Relaxed structures: Ba2TiSnO6

In Ba2TiSnO6, every Ba atom was replaced by Ca, Sr or Pb. Each began in the structure of Ba2TiSnO6, and the atoms and the lattice relaxed within its symmetry.

Ca2TiSnO6 (P4/mmm), unstable to distortion according to a learned potential, relaxed in r2SCAN (VASP):
{"group": "P4/mmm", "cell": {"a": 5.57, "c": 3.954}, "sites": [["Ca", "2e", 0, 0.5, 0.5], ["O", "1b", 0, 0, 0.5], ["O", "1d", 0.5, 0.5, 0.5], ["O", "4j", 0.2557, 0.2557, 0], ["Sn", "1a", 0, 0, 0], ["Ti", "1c", 0.5, 0.5, 0]]}

Sr2TiSnO6 (P4/mmm), unstable to distortion according to a learned potential, relaxed in r2SCAN (VASP):
{"group": "P4/mmm", "cell": {"a": 5.638, "c": 4.002}, "sites": [["O", "1b", 0, 0, 0.5], ["O", "1d", 0.5, 0.5, 0.5], ["O", "4j", 0.2559, 0.2559, 0], ["Sn", "1a", 0, 0, 0], ["Sr", "2e", 0, 0.5, 0.5], ["Ti", "1c", 0.5, 0.5, 0]]}

Pb2TiSnO6 (P4/mmm), unstable to distortion according to a learned potential, relaxed in r2SCAN (VASP):
{"group": "P4/mmm", "cell": {"a": 5.664, "c": 4.025}, "sites": [["O", "1b", 0, 0, 0.5], ["O", "1d", 0.5, 0.5, 0.5], ["O", "4j", 0.2559, 0.2559, 0], ["Pb", "2e", 0, 0.5, 0.5], ["Sn", "1a", 0, 0, 0], ["Ti", "1c", 0.5, 0.5, 0]]}

Pb2TiSnO6 (P4/mmm), held on the lattice of Ba2TiSnO6, relaxed in r2SCAN (VASP):
{"group": "P4/mmm", "cell": {"a": 5.744, "c": 4.079}, "sites": [["O", "1b", 0, 0, 0.5], ["O", "1d", 0.5, 0.5, 0.5], ["O", "4j", 0.2559, 0.2559, 0], ["Pb", "2e", 0, 0.5, 0.5], ["Sn", "1a", 0, 0, 0], ["Ti", "1c", 0.5, 0.5, 0]]}

Pb2TiSnO6 (P4/mmm), held on the lattice of Ba2TiSnO6, relaxed in PBEsol (ABINIT):
{"group": "P4/mmm", "cell": {"a": 5.72, "c": 4.068}, "sites": [["O", "1b", 0, 0, 0.5], ["O", "1d", 0.5, 0.5, 0.5], ["O", "4j", 0.2569, 0.2569, 0], ["Pb", "2e", 0, 0.5, 0.5], ["Sn", "1a", 0, 0, 0], ["Ti", "1c", 0.5, 0.5, 0]]}
